Relaxed structures: C10H10Au2Cl2N2O2

In C10H10Au2Cl2N2O2, every O atom was replaced by S or Se. Each began in the structure of C10H10Au2Cl2N2O2, and the atoms and the lattice relaxed within its symmetry.

C10H10Au2Cl2N2O2 (P-1), relaxed in HSE06+D3 (VASP):
{"group": "P-1", "cell": {"a": 8.777, "b": 9.389, "c": 9.631, "alpha": 83.38, "beta": 67.89, "gamma": 85.26}, "sites": [["Au", "2i", 0.2972, 0.0312, 0.1964], ["Au", "2i", 0.458, 0.8286, 0.3963], ["C", "2i", 0.0984, 0.3668, 0.5774], ["C", "2i", 0.1147, 0.3866, 0.0731], ["C", "2i", 0.1321, 0.2534, 0.4842], ["C", "2i", 0.2324, 0.4493, 0.5204], ["C", "2i", 0.2572, 0.4585, 0.0204], ["C", "2i", 0.2798, 0.2802, 0.8775], ["C", "2i", 0.2857, 0.273, 0.3763], ["C", "2i", 0.3242, 0.1739, 0.772], ["C", "2i", 0.364, 0.3895, 0.894], ["C", "2i", 0.3859, 0.1928, 0.2546], ["Cl", "2i", 0.1882, 0.8502, 0.1249], ["Cl", "2i", 0.2158, 0.8167, 0.6047], ["H", "2i", 0.0002, 0.3977, 0.1672], ["H", "2i", 0.0117, 0.616, 0.326], ["H", "2i", 0.0533, 0.1674, 0.4948], ["H", "2i", 0.097, 0.092, 0.8685], ["H", "2i", 0.2318, 0.0054, 0.7189], ["H", "2i", 0.2606, 0.5481, 0.5508], ["H", "2i", 0.2808, 0.5495, 0.0671], ["H", "2i", 0.3826, 0.8165, 0.9054], ["H", "2i", 0.4164, 0.6933, 0.7759], ["H", "2i", 0.4884, 0.4149, 0.8225], ["N", "2i", 0.2124, 0.0831, 0.7897], ["N", "2i", 0.4623, 0.7686, 0.8147], ["O", "2i", 0.1256, 0.2796, 0.9883], ["O", "2i", 0.3472, 0.395, 0.3989]]}

C10H10Au2Cl2N2O2 (P-1), relaxed in rVV10 (our DFT code):
{"group": "P-1", "cell": {"a": 8.703, "b": 9.368, "c": 9.388, "alpha": 82.02, "beta": 68.8, "gamma": 84.99}, "sites": [["Au", "2i", 0.299, 0.0325, 0.1957], ["Au", "2i", 0.4567, 0.8274, 0.3967], ["C", "2i", 0.0968, 0.369, 0.5794], ["C", "2i", 0.1116, 0.389, 0.0771], ["C", "2i", 0.1313, 0.2553, 0.4857], ["C", "2i", 0.2318, 0.4534, 0.5225], ["C", "2i", 0.2553, 0.4626, 0.0217], ["C", "2i", 0.2783, 0.2816, 0.8787], ["C", "2i", 0.2869, 0.2755, 0.3763], ["C", "2i", 0.3226, 0.1747, 0.7736], ["C", "2i", 0.3626, 0.3936, 0.8942], ["C", "2i", 0.3883, 0.1965, 0.2538], ["Cl", "2i", 0.1839, 0.8456, 0.1277], ["Cl", "2i", 0.2073, 0.8133, 0.6115], ["H", "2i", 0.0032, 0.6012, 0.8268], ["H", "2i", 0.0148, 0.6147, 0.3233], ["H", "2i", 0.0519, 0.1685, 0.496], ["H", "2i", 0.0931, 0.0893, 0.8703], ["H", "2i", 0.2312, 0.0025, 0.7197], ["H", "2i", 0.2596, 0.5532, 0.5529], ["H", "2i", 0.2792, 0.5551, 0.0675], ["H", "2i", 0.3772, 0.813, 0.9085], ["H", "2i", 0.4089, 0.6913, 0.7751], ["H", "2i", 0.4875, 0.4204, 0.8208], ["N", "2i", 0.2108, 0.0808, 0.7918], ["N", "2i", 0.4575, 0.7648, 0.8164], ["O", "2i", 0.1215, 0.2798, 0.9924], ["O", "2i", 0.3495, 0.4, 0.3988]]}

C10H10Au2Cl2N2O2 (P-1), relaxed in r2SCAN+D3(BJ) (our DFT code):
{"group": "P-1", "cell": {"a": 8.714, "b": 9.322, "c": 9.395, "alpha": 81.86, "beta": 68.45, "gamma": 84.15}, "sites": [["Au", "2i", 0.3006, 0.0328, 0.1982], ["Au", "2i", 0.4568, 0.8286, 0.3956], ["C", "2i", 0.1, 0.3691, 0.5797], ["C", "2i", 0.113, 0.3876, 0.0771], ["C", "2i", 0.1341, 0.2552, 0.4865], ["C", "2i", 0.2345, 0.4517, 0.5217], ["C", "2i", 0.2555, 0.4602, 0.0229], ["C", "2i", 0.2799, 0.2807, 0.8792], ["C", "2i", 0.2888, 0.2741, 0.377], ["C", "2i", 0.325, 0.1744, 0.7732], ["C", "2i", 0.3633, 0.3911, 0.8953], ["C", "2i", 0.3894, 0.1944, 0.254], ["Cl", "2i", 0.1859, 0.8496, 0.1327], ["Cl", "2i", 0.21, 0.817, 0.6068], ["H", "2i", 0.0018, 0.6021, 0.8275], ["H", "2i", 0.0108, 0.613, 0.323], ["H", "2i", 0.0555, 0.1689, 0.4976], ["H", "2i", 0.0982, 0.0904, 0.8716], ["H", "2i", 0.2342, 0.0049, 0.7193], ["H", "2i", 0.2627, 0.5509, 0.5515], ["H", "2i", 0.2784, 0.5516, 0.0696], ["H", "2i", 0.3787, 0.8154, 0.9094], ["H", "2i", 0.4111, 0.693, 0.7776], ["H", "2i", 0.4878, 0.4165, 0.8226], ["N", "2i", 0.214, 0.0819, 0.7919], ["N", "2i", 0.458, 0.767, 0.8174], ["O", "2i", 0.1244, 0.28, 0.9917], ["O", "2i", 0.3505, 0.3969, 0.3989]]}

C10H10Au2Cl2N2O2 (P-1), relaxed in r2SCAN+rVV10 (our DFT code):
{"group": "P-1", "cell": {"a": 8.623, "b": 9.285, "c": 9.419, "alpha": 81.35, "beta": 67.98, "gamma": 82.53}, "sites": [["Au", "2i", 0.3009, 0.0364, 0.1999], ["Au", "2i", 0.4526, 0.8295, 0.3989], ["C", "2i", 0.1023, 0.3733, 0.584], ["C", "2i", 0.1114, 0.3892, 0.079], ["C", "2i", 0.1354, 0.2596, 0.4902], ["C", "2i", 0.2377, 0.4549, 0.5228], ["C", "2i", 0.2552, 0.4603, 0.0241], ["C", "2i", 0.2811, 0.2814, 0.8795], ["C", "2i", 0.2905, 0.2778, 0.3772], ["C", "2i", 0.3277, 0.1747, 0.7731], ["C", "2i", 0.3649, 0.3906, 0.8953], ["C", "2i", 0.3911, 0.1973, 0.2524], ["Cl", "2i", 0.1849, 0.8522, 0.1402], ["Cl", "2i", 0.203, 0.821, 0.6117], ["H", "2i", 0.0053, 0.5994, 0.8246], ["H", "2i", 0.0085, 0.6081, 0.3161], ["H", "2i", 0.0563, 0.1738, 0.5032], ["H", "2i", 0.1004, 0.0904, 0.8771], ["H", "2i", 0.2367, 0.0052, 0.7215], ["H", "2i", 0.2666, 0.5538, 0.5518], ["H", "2i", 0.2778, 0.551, 0.0714], ["H", "2i", 0.3753, 0.8149, 0.9153], ["H", "2i", 0.4064, 0.6927, 0.7832], ["H", "2i", 0.4911, 0.4144, 0.8217], ["N", "2i", 0.2169, 0.082, 0.7946], ["N", "2i", 0.4547, 0.7658, 0.8218], ["O", "2i", 0.1236, 0.282, 0.9932], ["O", "2i", 0.3532, 0.3998, 0.3973]]}

C10H10Au2Cl2N2S2 (P-1), relaxed in rVV10 (our DFT code):
{"group": "P-1", "cell": {"a": 8.77, "b": 9.249, "c": 9.825, "alpha": 83.37, "beta": 70.03, "gamma": 86.14}, "sites": [["Au", "2i", 0.3189, 0.0339, 0.1842], ["Au", "2i", 0.4757, 0.8311, 0.3786], ["C", "2i", 0.0735, 0.3324, 0.5716], ["C", "2i", 0.1363, 0.4182, 0.097], ["C", "2i", 0.1448, 0.2333, 0.4668], ["C", "2i", 0.1726, 0.4468, 0.558], ["C", "2i", 0.2639, 0.2691, 0.8885], ["C", "2i", 0.2928, 0.4588, 0.0168], ["C", "2i", 0.2996, 0.2709, 0.3743], ["C", "2i", 0.3049, 0.1678, 0.7794], ["C", "2i", 0.3653, 0.3735, 0.8998], ["C", "2i", 0.4046, 0.1943, 0.2566], ["Cl", "2i", 0.2019, 0.8492, 0.108], ["Cl", "2i", 0.2271, 0.8155, 0.5771], ["H", "2i", 0.0469, 0.6797, 0.3473], ["H", "2i", 0.0536, 0.4651, 0.192], ["H", "2i", 0.0758, 0.0816, 0.8488], ["H", "2i", 0.0865, 0.1366, 0.4574], ["H", "2i", 0.149, 0.5432, 0.6164], ["H", "2i", 0.2195, 0.0036, 0.704], ["H", "2i", 0.3505, 0.5477, 0.0421], ["H", "2i", 0.3636, 0.8162, 0.8896], ["H", "2i", 0.3898, 0.7057, 0.7504], ["H", "2i", 0.4887, 0.3842, 0.8238], ["N", "2i", 0.1948, 0.0764, 0.7811], ["N", "2i", 0.4413, 0.7704, 0.7998], ["S", "2i", 0.0759, 0.2768, 0.0311], ["S", "2i", 0.3541, 0.4345, 0.4189]]}

C10H10Au2Cl2N2S2 (P-1), relaxed in r2SCAN+D3(BJ) (our DFT code):
{"group": "P-1", "cell": {"a": 8.76, "b": 9.189, "c": 9.825, "alpha": 83.4, "beta": 70.49, "gamma": 85.75}, "sites": [["Au", "2i", 0.3232, 0.0329, 0.1844], ["Au", "2i", 0.4817, 0.8353, 0.3752], ["C", "2i", 0.0782, 0.33, 0.5671], ["C", "2i", 0.1381, 0.4134, 0.0947], ["C", "2i", 0.1498, 0.2312, 0.4626], ["C", "2i", 0.1755, 0.4448, 0.5542], ["C", "2i", 0.2628, 0.2645, 0.888], ["C", "2i", 0.2938, 0.4525, 0.0164], ["C", "2i", 0.3027, 0.2699, 0.3716], ["C", "2i", 0.3028, 0.1633, 0.779], ["C", "2i", 0.3647, 0.367, 0.9001], ["C", "2i", 0.4071, 0.1932, 0.2543], ["Cl", "2i", 0.2074, 0.8495, 0.111], ["Cl", "2i", 0.2365, 0.8171, 0.5665], ["H", "2i", 0.0409, 0.6822, 0.353], ["H", "2i", 0.0567, 0.4609, 0.189], ["H", "2i", 0.0763, 0.0785, 0.8485], ["H", "2i", 0.0936, 0.1341, 0.4524], ["H", "2i", 0.1511, 0.5409, 0.6129], ["H", "2i", 0.217, 0.0015, 0.7035], ["H", "2i", 0.3518, 0.5399, 0.0428], ["H", "2i", 0.3644, 0.8152, 0.8906], ["H", "2i", 0.3923, 0.7017, 0.7546], ["H", "2i", 0.4871, 0.3759, 0.8252], ["N", "2i", 0.1931, 0.0731, 0.7806], ["N", "2i", 0.4413, 0.7694, 0.8021], ["S", "2i", 0.0775, 0.2743, 0.0276], ["S", "2i", 0.3544, 0.4328, 0.4169]]}

C10H10Au2Cl2N2S2 (P-1), relaxed in r2SCAN+rVV10 (our DFT code):
{"group": "P-1", "cell": {"a": 8.694, "b": 9.138, "c": 9.827, "alpha": 83.21, "beta": 70.78, "gamma": 85.56}, "sites": [["Au", "2i", 0.3289, 0.0338, 0.1824], ["Au", "2i", 0.4854, 0.8369, 0.3738], ["C", "2i", 0.0802, 0.3282, 0.5659], ["C", "2i", 0.1363, 0.411, 0.0968], ["C", "2i", 0.1533, 0.2301, 0.4609], ["C", "2i", 0.1761, 0.4449, 0.5535], ["C", "2i", 0.2594, 0.2623, 0.8895], ["C", "2i", 0.2923, 0.4503, 0.0179], ["C", "2i", 0.2987, 0.161, 0.7804], ["C", "2i", 0.3058, 0.2712, 0.37], ["C", "2i", 0.3624, 0.365, 0.9013], ["C", "2i", 0.4117, 0.1958, 0.2523], ["Cl", "2i", 0.2117, 0.8474, 0.1126], ["Cl", "2i", 0.238, 0.8179, 0.563], ["H", "2i", 0.0391, 0.6858, 0.354], ["H", "2i", 0.0553, 0.4583, 0.1914], ["H", "2i", 0.0712, 0.0753, 0.8506], ["H", "2i", 0.0985, 0.1315, 0.4504], ["H", "2i", 0.1503, 0.5412, 0.6126], ["H", "2i", 0.2123, 0.9986, 0.7051], ["H", "2i", 0.3513, 0.5377, 0.0443], ["H", "2i", 0.3592, 0.81, 0.8925], ["H", "2i", 0.3882, 0.6966, 0.7556], ["H", "2i", 0.4852, 0.3739, 0.8262], ["N", "2i", 0.1885, 0.0699, 0.7827], ["N", "2i", 0.4366, 0.7649, 0.8036], ["S", "2i", 0.0743, 0.2717, 0.0298], ["S", "2i", 0.3553, 0.4356, 0.4158]]}

C10H10Au2Cl2N2Se2 (P-1), relaxed in rVV10 (our DFT code):
{"group": "P-1", "cell": {"a": 8.845, "b": 9.251, "c": 9.912, "alpha": 83.59, "beta": 70.68, "gamma": 85.71}, "sites": [["Au", "2i", 0.317, 0.0291, 0.1823], ["Au", "2i", 0.4786, 0.8313, 0.3789], ["C", "2i", 0.069, 0.3206, 0.5707], ["C", "2i", 0.1466, 0.2253, 0.464], ["C", "2i", 0.1489, 0.4286, 0.0987], ["C", "2i", 0.1527, 0.4412, 0.5663], ["C", "2i", 0.2659, 0.2658, 0.8862], ["C", "2i", 0.2967, 0.265, 0.3722], ["C", "2i", 0.3023, 0.4588, 0.0117], ["C", "2i", 0.3056, 0.1656, 0.7777], ["C", "2i", 0.3662, 0.3689, 0.8979], ["C", "2i", 0.4009, 0.1889, 0.256], ["Cl", "2i", 0.2011, 0.8462, 0.1038], ["Cl", "2i", 0.2345, 0.8095, 0.5747], ["H", "2i", 0.0492, 0.6997, 0.3514], ["H", "2i", 0.0779, 0.4844, 0.191], ["H", "2i", 0.0803, 0.08, 0.8437], ["H", "2i", 0.0933, 0.1266, 0.4532], ["H", "2i", 0.1175, 0.5336, 0.6299], ["H", "2i", 0.2222, 0.0025, 0.7001], ["H", "2i", 0.3667, 0.5466, 0.0295], ["H", "2i", 0.3705, 0.8208, 0.888], ["H", "2i", 0.3966, 0.7115, 0.7489], ["H", "2i", 0.4878, 0.3765, 0.8225], ["N", "2i", 0.1975, 0.0747, 0.7771], ["N", "2i", 0.4474, 0.7754, 0.7992], ["Se", "2i", 0.065, 0.2757, 0.0419], ["Se", "2i", 0.3501, 0.4467, 0.4194]]}

C10H10Au2Cl2N2Se2 (P-1), relaxed in r2SCAN+D3(BJ) (our DFT code):
{"group": "P-1", "cell": {"a": 8.87, "b": 9.2, "c": 9.853, "alpha": 83.79, "beta": 71.09, "gamma": 85.49}, "sites": [["Au", "2i", 0.3202, 0.0279, 0.1833], ["Au", "2i", 0.4841, 0.8355, 0.3749], ["C", "2i", 0.0734, 0.3204, 0.5674], ["C", "2i", 0.1508, 0.4255, 0.0974], ["C", "2i", 0.1508, 0.2245, 0.4613], ["C", "2i", 0.156, 0.4411, 0.5628], ["C", "2i", 0.2653, 0.2625, 0.8869], ["C", "2i", 0.2989, 0.2646, 0.3708], ["C", "2i", 0.3032, 0.4542, 0.0127], ["C", "2i", 0.3043, 0.1619, 0.778], ["C", "2i", 0.3661, 0.3638, 0.8992], ["C", "2i", 0.4023, 0.1877, 0.255], ["Cl", "2i", 0.2055, 0.8467, 0.1067], ["Cl", "2i", 0.2438, 0.8118, 0.564], ["H", "2i", 0.0433, 0.6992, 0.3556], ["H", "2i", 0.0806, 0.4819, 0.1892], ["H", "2i", 0.082, 0.0777, 0.8442], ["H", "2i", 0.0996, 0.1253, 0.45], ["H", "2i", 0.1207, 0.5338, 0.6262], ["H", "2i", 0.2207, 0.0007, 0.7001], ["H", "2i", 0.3672, 0.5407, 0.0323], ["H", "2i", 0.3728, 0.821, 0.8878], ["H", "2i", 0.4006, 0.708, 0.7516], ["H", "2i", 0.4863, 0.3694, 0.8246], ["N", "2i", 0.1967, 0.0722, 0.7773], ["N", "2i", 0.4489, 0.7751, 0.8001], ["Se", "2i", 0.0683, 0.2757, 0.0383], ["Se", "2i", 0.3494, 0.4449, 0.4183]]}

C10H10Au2Cl2N2Se2 (P-1), relaxed in r2SCAN+rVV10 (our DFT code):
{"group": "P-1", "cell": {"a": 8.847, "b": 9.159, "c": 9.812, "alpha": 83.42, "beta": 71.34, "gamma": 85.28}, "sites": [["Au", "2i", 0.3226, 0.0283, 0.1822], ["Au", "2i", 0.4851, 0.8361, 0.3746], ["C", "2i", 0.074, 0.3196, 0.5671], ["C", "2i", 0.1506, 0.4248, 0.0983], ["C", "2i", 0.1522, 0.2239, 0.4607], ["C", "2i", 0.1561, 0.4411, 0.5629], ["C", "2i", 0.2646, 0.2615, 0.8874], ["C", "2i", 0.3002, 0.2649, 0.3705], ["C", "2i", 0.3031, 0.4531, 0.0135], ["C", "2i", 0.3032, 0.1608, 0.7784], ["C", "2i", 0.3657, 0.3626, 0.8999], ["C", "2i", 0.4042, 0.1886, 0.2543], ["Cl", "2i", 0.2069, 0.8459, 0.1072], ["Cl", "2i", 0.2435, 0.8116, 0.5626], ["H", "2i", 0.0429, 0.7006, 0.356], ["H", "2i", 0.0804, 0.4815, 0.1901], ["H", "2i", 0.0808, 0.0758, 0.8454], ["H", "2i", 0.1015, 0.124, 0.4493], ["H", "2i", 0.1202, 0.5341, 0.6263], ["H", "2i", 0.2194, 0.9992, 0.7004], ["H", "2i", 0.3675, 0.5397, 0.0332], ["H", "2i", 0.3706, 0.8192, 0.8883], ["H", "2i", 0.3989, 0.7066, 0.7511], ["H", "2i", 0.4862, 0.3679, 0.8254], ["N", "2i", 0.1956, 0.0705, 0.778], ["N", "2i", 0.447, 0.7736, 0.8004], ["Se", "2i", 0.0676, 0.2748, 0.0391], ["Se", "2i", 0.3496, 0.446, 0.4182]]}
